Relaxed structures: Ti2Pt2InBi

In Ti2Pt2InBi, one Pt atom in 8 was replaced by Ag, Ir or Au. All runs used one cell of 24 atoms, in which the atoms and the lattice relaxed.

Ti2Pt2InBi (Fdd2), relaxed in r2SCAN:
{"group": "Fdd2", "cell": {"a": 8.848, "b": 8.851, "c": 12.563}, "sites": [["Bi", "8a", 0, 0, 0.5], ["In", "8a", 0, 0, 0], ["Pt", "16b", 0.0029, 0.2529, 0.375], ["Ti", "8a", 0, 0, 0.2435], ["Ti", "8a", 0, 0, 0.7564]]}

Ti2Pt2InBi (Fdd2), relaxed in PBEsol:
{"group": "Fdd2", "cell": {"a": 8.8, "b": 8.802, "c": 12.484}, "sites": [["Bi", "8a", 0, 0, 0.5], ["In", "8a", 0, 0, 0], ["Pt", "16b", 0.0028, 0.2528, 0.375], ["Ti", "8a", 0, 0, 0.244], ["Ti", "8a", 0, 0, 0.756]]}

Ti2Pt2InBi (Fdd2), relaxed in HSE06:
{"group": "Fdd2", "cell": {"a": 8.812, "b": 8.813, "c": 12.517}, "sites": [["Bi", "8a", 0, 0, 0.5], ["In", "8a", 0, 0, 0], ["Pt", "16b", 0.002, 0.252, 0.375], ["Ti", "8a", 0, 0, 0.2434], ["Ti", "8a", 0, 0, 0.7566]]}

Ti2Pt2InBi (started in Fdd2), relaxed in r2SCAN0:
{"group": "I-42d", "cell": {"a": 6.208, "c": 12.473}, "sites": [["Bi", "4b", 0, 0, 0.5], ["In", "4a", 0, 0, 0], ["Pt", "8d", 0.2464, 0.25, 0.125], ["Ti", "8c", 0, 0, 0.2433]]}

Ag substituting for Pt in Ti2Pt2InBi (Fdd2), 1 in 8, spin-polarized, relaxed in r2SCAN:
24
Lattice="-3.1364 -3.1528 -6.3106 -3.145 -3.1337 6.3054 -6.2753 6.2804 0.0139" pbc="T T T"
Pt -7.886 1.538 -4.752
Pt -4.617 -1.542 -4.683
Ti -9.459 3.067 -3.286
Bi -6.279 -3.123 -3.148
In -9.403 -0.019 -3.144
Ti -6.265 -0.002 -3.071
In -3.117 0.008 -3.097
Pt -7.853 -1.539 -1.576
Pt -10.986 1.512 -1.578
Pt -4.736 1.542 -1.566
Ag -7.807 4.718 -1.58
Ti -9.423 -0.012 -0.082
Bi -9.39 -3.157 0.002
Bi -3.138 -3.132 -0.028
In -6.311 -0.019 0.002
Ti -3.267 0.046 -0.006
In -0.031 0.014 -0.013
Ti -6.266 -3.152 0.105
Ti -6.228 3.088 0.129
Pt -4.761 -1.574 1.597
Pt -7.801 1.578 1.577
Bi -9.424 0.001 3.122
Ti -6.284 0 3.077
Ti -9.354 3.193 3.19

Ag substituting for Pt in Ti2Pt2InBi (Fdd2), 1 in 8, spin-polarized, relaxed in PBEsol (doubtful):
24
Lattice="-3.1119 -3.1205 -6.2555 -3.1263 -3.1189 6.2619 -6.241 6.2423 0.0079" pbc="T T T"
Pt -4.638 -1.565 -4.691
Pt -7.835 1.551 -4.691
Ti -9.402 3.067 -3.244
Bi -6.25 -3.105 -3.112
In -9.341 -0.011 -3.109
In -3.122 0.001 -3.118
Bi -6.248 3.129 -3.12
Ti -6.233 0.004 -3.048
Pt -7.794 -1.518 -1.553
Ag -1.559 -1.516 -1.567
Pt -10.912 1.525 -1.564
Pt -4.682 1.525 -1.546
Ti -9.356 0.004 -0.063
Bi -9.341 -3.104 0.007
Bi -3.111 -3.111 -0.006
In -6.251 -0.012 0.007
Ti -3.187 0.052 -0.016
Ti -6.231 -3.124 0.091
Ti -6.199 3.071 0.128
Pt -4.722 -1.562 1.574
Pt -7.758 1.557 1.576
Ti -6.248 -0.003 3.058
Ti -9.3 3.175 3.164
In -3.125 -3.116 6.246

Ag substituting for Pt in Ti2Pt2InBi (Fdd2), 1 in 8, spin-polarized, relaxed in HSE06:
24
Lattice="-3.1127 -3.1417 -6.2865 -3.1463 -3.1237 6.2943 -6.2596 6.2661 0.0257" pbc="T T T"
Pt -4.607 -1.515 -4.656
Pt -7.832 1.527 -4.738
Ti -9.444 3.051 -3.27
Bi -6.246 -3.109 -3.122
In -9.365 -0.008 -3.118
Ti -6.242 0.006 -3.054
In -3.106 0.026 -3.075
Pt -7.825 -1.546 -1.561
Pt -4.725 1.556 -1.559
Ag -7.778 4.698 -1.556
Pt -10.955 1.514 -1.544
Ti -9.393 -0.015 -0.067
Bi -9.357 -3.141 0.01
Bi -3.126 -3.123 -0.011
In -6.292 -0.019 0.013
Ti -3.27 0.049 0.002
In -0.035 0.03 0.004
Ti -6.246 -3.14 0.125
Ti -6.203 3.069 0.146
Pt -4.733 -1.576 1.613
Pt -7.787 1.572 1.587
Bi -9.405 0.011 3.125
Ti -6.268 0.004 3.075
Ti -9.321 3.193 3.191

Ag substituting for Pt in Ti2Pt2InBi (Fdd2), 1 in 8, spin-polarized, relaxed in r2SCAN0 (doubtful):
24
Lattice="-3.0861 -3.1554 -6.2634 -3.1619 -3.1152 6.2811 -6.2344 6.2569 0.0578" pbc="T T T"
In -3.126 -3.095 -6.238
Pt -7.78 1.501 -4.705
Pt -4.581 -1.509 -4.62
Ti -9.419 3 -3.226
Bi -6.222 -3.113 -3.097
In -9.323 -0.031 -3.083
Ti -6.216 -0.003 -3.028
Pt -4.699 1.543 -1.557
Pt -7.794 -1.566 -1.527
Pt -10.925 1.479 -1.495
Ag -7.736 4.705 -1.497
Bi -3.127 -3.125 -0.012
Ti -9.363 -0.037 -0.035
In -6.273 -0.02 0.029
Ti -3.26 0.04 0.016
Ti -6.231 -3.143 0.144
Ti -6.162 3.036 0.183
Pt -4.718 -1.578 1.625
Pt -7.778 1.548 1.617
Bi -9.414 0.017 3.148
Ti -6.264 0.007 3.083
In -6.25 -3.075 3.218
Ti -9.28 3.198 3.204
Bi -6.251 0.002 6.289

Ir substituting for Pt in Ti2Pt2InBi (Fdd2), 1 in 8, spin-polarized, relaxed in r2SCAN:
24
Lattice="-3.1319 -3.1292 -6.2802 -3.1264 -3.1288 6.2773 -6.2526 6.2523 -0.0026" pbc="T T T"
Pt -4.655 -1.553 -4.709
Pt -7.847 1.565 -4.709
Ti -3.106 -3.102 -3.185
Ti -6.256 -0.002 -3.068
In -3.118 -0.011 -3.134
Bi -6.26 3.132 -3.138
Pt -7.821 -1.53 -1.578
Ir -1.564 -1.542 -1.564
Pt -10.947 1.523 -1.555
Pt -4.693 1.525 -1.591
Ti -9.384 -0.002 -0.082
Ti -3.096 -0.031 -0.106
Bi -3.125 -3.124 0.005
In -6.249 0.004 -0.011
In -0.008 -0.008 0.008
Bi -3.135 3.119 -0.009
Ti -6.279 3.154 0.048
Ti -6.258 -3.128 0.075
Pt -4.74 -1.566 1.565
Pt -7.782 1.553 1.564
Ti -6.253 0.002 3.054
Bi -3.118 -0.011 3.13
In -6.262 3.133 3.129
Ti -3.158 -3.156 3.248

Ir substituting for Pt in Ti2Pt2InBi (Fdd2), 1 in 8, spin-polarized, relaxed in PBEsol:
24
Lattice="-3.1159 -3.1118 -6.2459 -3.1062 -3.1108 6.2406 -6.2154 6.216 -0.0044" pbc="T T T"
Pt -4.632 -1.545 -4.685
Pt -7.801 1.555 -4.685
Ti -3.09 -3.085 -3.164
Ti -6.221 -0.002 -3.058
In -3.101 -0.012 -3.118
Bi -6.225 3.113 -3.123
Pt -7.776 -1.525 -1.572
Ir -1.556 -1.534 -1.556
Pt -10.882 1.515 -1.551
Pt -4.666 1.518 -1.583
Ti -9.328 -0.003 -0.078
Ti -3.08 -0.029 -0.1
Bi -3.106 -3.107 0.004
In -6.213 0.002 -0.013
Ti -6.241 3.135 0.042
Bi -3.116 3.1 -0.01
In -6.223 6.207 0.002
Ti -6.221 -3.109 0.067
Pt -4.709 -1.557 1.555
Pt -7.737 1.544 1.553
Ti -6.215 0.002 3.041
Bi -3.099 -0.012 3.112
In -6.223 3.113 3.11
Ti -3.137 -3.136 3.221

Ir substituting for Pt in Ti2Pt2InBi (Fdd2), 1 in 8, spin-polarized, relaxed in HSE06:
24
Lattice="-3.1224 -3.1182 -6.2527 -3.1145 -3.1178 6.2486 -6.23 6.2291 -0.0037" pbc="T T T"
Pt -4.651 -1.547 -4.689
Pt -7.807 1.558 -4.689
Ti -3.094 -3.086 -3.17
Ti -6.234 -0.001 -3.054
In -3.11 -0.012 -3.122
Bi -6.239 3.119 -3.125
Pt -7.793 -1.537 -1.572
Ir -1.559 -1.545 -1.557
Pt -4.676 1.532 -1.586
Pt -10.909 1.529 -1.548
Ti -9.351 -0.003 -0.085
Ti -3.081 -0.034 -0.112
In -6.225 0.004 -0.012
Bi -9.343 3.115 0.001
Ti -6.259 3.145 0.045
Bi -3.125 3.106 -0.01
In -6.237 6.22 0.006
Ti -6.236 -3.117 0.076
Pt -4.712 -1.563 1.558
Pt -7.767 1.545 1.556
Ti -6.231 0 3.037
Bi -3.106 -0.012 3.115
In -6.239 3.121 3.113
Ti -3.152 -3.149 3.238

Ir substituting for Pt in Ti2Pt2InBi (Fdd2), 1 in 8, spin-polarized, relaxed in r2SCAN0:
24
Lattice="-3.11 -3.1066 -6.2303 -3.1032 -3.1059 6.2266 -6.2062 6.2054 -0.003" pbc="T T T"
Pt -4.635 -1.541 -4.671
Pt -7.775 1.552 -4.672
Ti -3.083 -3.076 -3.16
In -3.098 -0.011 -3.11
Bi -6.215 3.108 -3.113
Ti -6.21 -0.001 -3.042
Pt -7.764 -1.533 -1.566
Ir -1.553 -1.541 -1.552
Pt -4.659 1.528 -1.58
Pt -10.867 1.525 -1.542
Ti -9.316 -0.003 -0.085
Ti -3.07 -0.034 -0.111
In -6.202 0.004 -0.011
Bi -9.307 3.104 0.002
Ti -6.234 3.132 0.047
Bi -3.112 3.094 -0.009
In -6.213 6.196 0.006
Ti -6.212 -3.106 0.077
Pt -4.692 -1.557 1.553
Pt -7.739 1.539 1.551
Ti -6.208 0 3.025
Bi -3.095 -0.012 3.104
In -6.216 3.109 3.102
Ti -3.139 -3.136 3.227

Au substituting for Pt in Ti2Pt2InBi (Fdd2), 1 in 8, spin-polarized, relaxed in r2SCAN:
24
Lattice="-3.1386 -3.1493 -6.3081 -3.1426 -3.1383 6.3046 -6.2726 6.279 0.0075" pbc="T T T"
Pt -7.89 1.544 -4.752
Pt -4.625 -1.549 -4.683
Ti -9.439 3.091 -3.265
In -9.405 -0.012 -3.151
Bi -6.28 -3.131 -3.15
Ti -6.27 -0.014 -3.064
In -3.136 0.019 -3.116
Pt -7.855 -1.538 -1.579
Pt -10.981 1.518 -1.58
Pt -4.73 1.54 -1.559
Au -7.793 4.721 -1.601
Ti -9.422 -0.012 -0.094
In -6.296 -6.265 -0.003
Bi -9.393 -3.16 0.005
Bi -3.151 -3.139 -0.011
In -6.305 -0.017 0.004
Ti -3.243 0.024 -0.029
Ti -6.275 -3.148 0.098
Ti -6.243 3.106 0.106
Pt -4.765 -1.577 1.598
Pt -7.801 1.581 1.574
Bi -9.394 -0.035 3.098
Ti -6.274 0.005 3.08
Ti -9.367 3.175 3.205

Au substituting for Pt in Ti2Pt2InBi (Fdd2), 1 in 8, spin-polarized, relaxed in PBEsol (doubtful):
24
Lattice="-3.1148 -3.1195 -6.2609 -3.1234 -3.119 6.2649 -6.2401 6.2403 0.0046" pbc="T T T"
Pt -4.644 -1.567 -4.698
Pt -7.839 1.55 -4.695
Ti -9.389 3.083 -3.234
Bi -6.246 -3.11 -3.12
In -9.345 -0.009 -3.118
Ti -6.239 -0.003 -3.047
Pt -7.795 -1.521 -1.558
Au -1.56 -1.504 -1.569
Pt -10.914 1.522 -1.574
Pt -4.68 1.522 -1.547
Ti -9.354 -0.002 -0.076
Bi -9.348 -3.108 0.005
In -12.459 0.019 0.014
In -6.249 -0.008 0.006
Ti -3.166 0.037 -0.035
Bi -9.37 3.109 0.014
Ti -6.239 -3.118 0.082
Ti -6.211 3.086 0.114
Pt -4.717 -1.556 1.571
Pt -7.755 1.561 1.573
In -6.263 -3.103 3.121
Bi -9.351 -0.012 3.123
Ti -6.239 0.001 3.06
Ti -9.317 3.158 3.182

Au substituting for Pt in Ti2Pt2InBi (Fdd2), 1 in 8, spin-polarized, relaxed in HSE06:
24
Lattice="-3.1316 -3.1384 -6.2886 -3.1323 -3.1247 6.2821 -6.2554 6.2547 0.0072" pbc="T T T"
Pt -4.606 -1.532 -4.658
Pt -7.856 1.534 -4.742
Ti -9.41 3.082 -3.263
Bi -6.257 -3.115 -3.143
Ti -6.252 -0.01 -3.056
In -3.122 0.022 -3.088
Pt -7.837 -1.547 -1.577
Pt -10.953 1.52 -1.581
Pt -4.732 1.555 -1.562
Au -7.76 4.684 -1.596
Ti -9.397 -0.016 -0.101
In -6.281 -6.239 -0.004
Bi -9.364 -3.154 0.002
Bi -3.14 -3.131 -0.016
In -6.295 -0.02 0.002
Ti -3.263 0.031 -0.023
Ti -6.255 -3.138 0.102
Ti -6.22 3.093 0.106
Pt -4.74 -1.578 1.599
Pt -7.791 1.577 1.564
Bi -9.369 -0.031 3.073
Ti -6.256 0.004 3.063
In -6.248 3.124 3.143
Ti -9.344 3.162 3.195

Au substituting for Pt in Ti2Pt2InBi (Fdd2), 1 in 8, spin-polarized, relaxed in r2SCAN0:
24
Lattice="-3.1075 -3.1282 -6.2664 -3.1285 -3.1125 6.2691 -6.2382 6.2429 0.0183" pbc="T T T"
In -3.135 -3.092 -6.244
Pt -7.809 1.529 -4.728
Pt -4.594 -1.503 -4.639
Ti -9.396 3.065 -3.247
Bi -6.222 -3.101 -3.12
In -9.339 -0.002 -3.123
In -3.106 0.032 -3.072
Ti -6.226 0 -3.042
Pt -7.803 -1.54 -1.565
Pt -4.711 1.555 -1.559
Au -7.731 4.682 -1.569
Pt -10.921 1.512 -1.545
Ti -9.363 -0.016 -0.087
Bi -9.328 -3.134 0.005
Bi -3.124 -3.121 -0.005
In -6.268 -0.016 0.009
Ti -3.25 0.027 -0.02
Ti -6.232 -3.123 0.116
Ti -6.194 3.08 0.119
Pt -4.715 -1.572 1.605
Pt -7.764 1.572 1.572
Bi -9.346 -0.014 3.085
Ti -6.236 0.011 3.06
Ti -9.308 3.163 3.196
